Relaxed structures: YScSe2

One point defect at a time was put into YScSe2: Se vacancy (site 2 of 2); Y vacancy; H interstitial. The perfect cell has 28 atoms. Its lattice was held, and the atoms relaxed.

YScSe2 (R3m), relaxed in PBEsol:
{"group": "R3m", "cell": {"a": 3.824, "c": 20.34}, "sites": [["Sc", "3a", 0, 0, 0.8239], ["Se", "3a", 0, 0, 0.2398], ["Se", "3a", 0, 0, 0.419], ["Y", "3a", 0, 0, 0]]}

A neutral Se vacancy (site 2 of 2) in YScSe2 (R3m), 28-atom cell, relaxed in r2SCAN:
{"group": "R3", "cell": {"a": 10.259, "c": 20.548}, "sites": [["Sc", "3a", 0, 0, 0.1756], ["Sc", "9b", 0.0481, 0.2412, 0.8431], ["Sc", "9b", 0.1457, 0.7151, 0.1766], ["Se", "3a", 0, 0, 0.5821], ["Se", "9b", 0.0471, 0.2378, 0.2474], ["Se", "9b", 0.0485, 0.2397, 0.4272], ["Se", "9b", 0.1422, 0.7151, 0.7605], ["Se", "9b", 0.1432, 0.714, 0.5791], ["Y", "3a", 0, 0, 0.0005], ["Y", "9b", 0.0484, 0.2384, 0.6664], ["Y", "9b", 0.1421, 0.7137, 0.0004]]}

A neutral Se vacancy (site 2 of 2) in YScSe2 (R3m), 28-atom cell, relaxed in PBEsol:
{"group": "R3", "cell": {"a": 10.117, "c": 20.34}, "sites": [["Sc", "3a", 0, 0, 0.1756], ["Sc", "9b", 0.0482, 0.2422, 0.8429], ["Sc", "9b", 0.1457, 0.7151, 0.1763], ["Se", "3a", 0, 0, 0.5827], ["Se", "9b", 0.0472, 0.2379, 0.2481], ["Se", "9b", 0.0484, 0.2396, 0.4268], ["Se", "9b", 0.1421, 0.7147, 0.7602], ["Se", "9b", 0.1433, 0.7139, 0.5796], ["Y", "3a", 0, 0, 0.0004], ["Y", "9b", 0.0487, 0.2387, 0.6664], ["Y", "9b", 0.1422, 0.7139, 0.0002]]}

A neutral Y vacancy in YScSe2 (R3m), 28-atom cell, relaxed in r2SCAN:
{"group": "R3", "cell": {"a": 10.259, "c": 20.548}, "sites": [["Sc", "3a", 0, 0, 0.1699], ["Sc", "9b", 0.0504, 0.2387, 0.842], ["Sc", "9b", 0.1406, 0.7132, 0.1762], ["Se", "3a", 0, 0, 0.5795], ["Se", "3a", 0, 0, 0.7607], ["Se", "9b", 0.0439, 0.2358, 0.2473], ["Se", "9b", 0.0452, 0.2379, 0.4265], ["Se", "9b", 0.1374, 0.7148, 0.762], ["Se", "9b", 0.1477, 0.7149, 0.5821], ["Y", "9b", 0.0494, 0.2349, 0.667], ["Y", "9b", 0.137, 0.7081, 0.0002]]}

A neutral Y vacancy in YScSe2 (R3m), 28-atom cell, relaxed in PBEsol:
{"group": "R3", "cell": {"a": 10.117, "c": 20.34}, "sites": [["Sc", "3a", 0, 0, 0.1707], ["Sc", "9b", 0.0502, 0.2393, 0.8419], ["Sc", "9b", 0.1395, 0.7119, 0.1761], ["Se", "3a", 0, 0, 0.5803], ["Se", "3a", 0, 0, 0.7602], ["Se", "9b", 0.0457, 0.2362, 0.2476], ["Se", "9b", 0.0459, 0.2376, 0.4263], ["Se", "9b", 0.1384, 0.7149, 0.7614], ["Se", "9b", 0.1495, 0.7143, 0.5829], ["Y", "9b", 0.0491, 0.2364, 0.6668], ["Y", "9b", 0.1384, 0.7107, 0.0001]]}

A neutral H interstitial in YScSe2 (R3m), 28-atom cell, relaxed in r2SCAN:
{"group": "R3", "cell": {"a": 10.259, "c": 20.548}, "sites": [["H", "3a", 0, 0, 0.9129], ["Sc", "3a", 0, 0, 0.7448], ["Sc", "9b", 0.046, 0.2325, 0.4154], ["Sc", "9b", 0.1433, 0.7113, 0.7487], ["Se", "3a", 0, 0, 0.154], ["Se", "3a", 0, 0, 0.3327], ["Se", "9b", 0.0469, 0.2374, 0.818], ["Se", "9b", 0.0484, 0.2432, 0.0018], ["Se", "9b", 0.1399, 0.713, 0.3327], ["Se", "9b", 0.141, 0.7131, 0.1544], ["Y", "3a", 0, 0, 0.5733], ["Y", "9b", 0.0474, 0.2385, 0.2394], ["Y", "9b", 0.1479, 0.7127, 0.5743]]}

A neutral H interstitial in YScSe2 (R3m), 28-atom cell, relaxed in PBEsol:
{"group": "R3", "cell": {"a": 10.117, "c": 20.34}, "sites": [["H", "3a", 0, 0, 0.6283], ["Sc", "3a", 0, 0, 0.4596], ["Sc", "9b", 0.046, 0.2324, 0.1295], ["Sc", "9b", 0.1432, 0.7113, 0.4627], ["Se", "3a", 0, 0, 0.0464], ["Se", "3a", 0, 0, 0.8688], ["Se", "9b", 0.0469, 0.2376, 0.5329], ["Se", "9b", 0.0482, 0.2429, 0.7156], ["Se", "9b", 0.1402, 0.7133, 0.0468], ["Se", "9b", 0.1411, 0.7133, 0.8692], ["Y", "3a", 0, 0, 0.2875], ["Y", "9b", 0.0471, 0.2385, 0.9536], ["Y", "9b", 0.1476, 0.7128, 0.2883]]}
